Computed properties of ZrTaNi2Ge4 (P4mm)

This crystal was modelled from ZrTiNi2Ge4 (P4mm) by replacing Ti by Ta.

Structure relaxed by r2SCAN in the program VASP. Relaxed separately: PBEsol (VASP), the machine-learned potential SevenNet-l3i5 and BEEF-vdW (VASP).

Computing times, on virtual CPUs of a shared Intel Xeon server
Method | k-points | One run
r2SCAN (VASP) | 11×11×5 | not given
r2SCAN (GPAW) | 11×11×5 | 2.7 min on 8 CPUs
PBEsol (VASP) | 11×11×5 | not given
BEEF-vdW (VASP) | 11×11×5 | not given
rSCAN (VASP) | 11×11×5 | not given
SevenNet-l3i5 | n/a | under 1 s on 1 CPU
PBEsol+DMFT (w2dynamics) | 10×10×4 | not given
One run is the wall time to compute the 8-atom cell from scratch, at fixed geometry with those k-points, plus any analysis of its bands, orbitals and charges, which differs between methods. DMFT's k-points and times are for primitive cells, which can have fewer atoms, and one run covers its bands and all the iterations of its loop.

The properties listed below are for a state with no moment on Ni. BEEF-vdW is a GGA with nonlocal correlation for dispersion forces, fitted with surface chemistry in mind. The density of states is a broadened average over interpolated bands, and can be 20% or more from the value at the Fermi level itself.

Property | r2SCAN | PBEsol | SevenNet-l3i5 | BEEF-vdW
Formation energy (eV/atom) | −0.430 | −0.500 | −0.550 | −0.381
Volume per atom (Å³) | 15.41 | 15.13 | 15.43 | 15.81
Bulk modulus (GPa) | n/a | n/a | 145 | n/a
Density of states at E_F (states/eV per atom) | 0.75 | 0.75 | n/a | 0.78

It has no band gap in r2SCAN. The hybrid HSE06 in the program VASP has no result, as it failed a test of convergence. Dynamical mean-field theory (PBEsol+DMFT in w2dynamics; U = 8.5 eV and J = 0.93 eV on Ni d) describes the paramagnet at 600 K. Such results depend on U and J. The paramagnet is a Fermi liquid. It has a mass enhancement of 1.2 and no large unscreened d moment.

At 0 K, SevenNet-l3i5 finds no imaginary vibration in a supercell of 32 atoms.

The crystal is tetragonal (P4mm). Its primitive cell in fractional coordinates:
a, b, c = 3.721, 3.721, 8.903 Å; α, β, γ = 90°, 90°, 90°
Ta 0.5 0.5 0.48
Ni 0.5 0 0.7336
Ni 0 0.5 0.7336
Ge 0 0 0.5696
Ge 0.5 0.5 0.8962
Ge 0.5 0 0.2499
Ge 0 0.5 0.2499
Zr 0 0 0.0049